Relaxed structures: Fe8CoNi

The amount of Al in Fe8CoNi was varied, by putting it in place of one Fe atom (site 5 of 8) in cells of 30 and 10 atoms. In each cell the atoms and the lattice relaxed.

Al substituting for Fe (site 5 of 8) in Fe8CoNi (P3m1), 4.17% Al, spin-polarized, relaxed in PBEsol (doubtful):
{"group": "P31m", "cell": {"a": 4.231, "c": 19.562}, "sites": [["Al", "1a", 0, 0, 0.4494], ["Co", "3c", 0, 0.3328, 0.9532], ["Fe", "1a", 0, 0, 0.0542], ["Fe", "1a", 0, 0, 0.2501], ["Fe", "1a", 0, 0, 0.6481], ["Fe", "2b", "1/3", "2/3", 0.0528], ["Fe", "2b", "1/3", "2/3", 0.2487], ["Fe", "2b", "1/3", "2/3", 0.4484], ["Fe", "2b", "1/3", "2/3", 0.6502], ["Fe", "3c", 0, 0.3327, 0.7469], ["Fe", "3c", 0, 0.3336, 0.1508], ["Fe", "3c", 0, 0.3384, 0.3462], ["Fe", "3c", 0, 0.3393, 0.5525], ["Ni", "1a", 0, 0, 0.8497], ["Ni", "2b", "1/3", "2/3", 0.85]]}

Al substituting for Fe (site 5 of 8) in Fe8CoNi (P3m1), 12.5% Al, spin-polarized, relaxed in PBEsol (doubtful):
10
Lattice="2.4772 0 0 -1.2386 2.1454 0 0 0 19.5304" pbc="T T T"
Fe 0 1.43 1.019
Fe 1.239 0.715 2.934
Fe 0 1.43 4.831
Fe 1.239 0.715 6.724
Al 0 1.43 8.778
Fe 1.239 0.715 10.827
Fe 0 1.43 12.719
Fe 1.239 0.715 14.603
Ni 0 1.43 16.606
Co 1.239 0.715 18.61
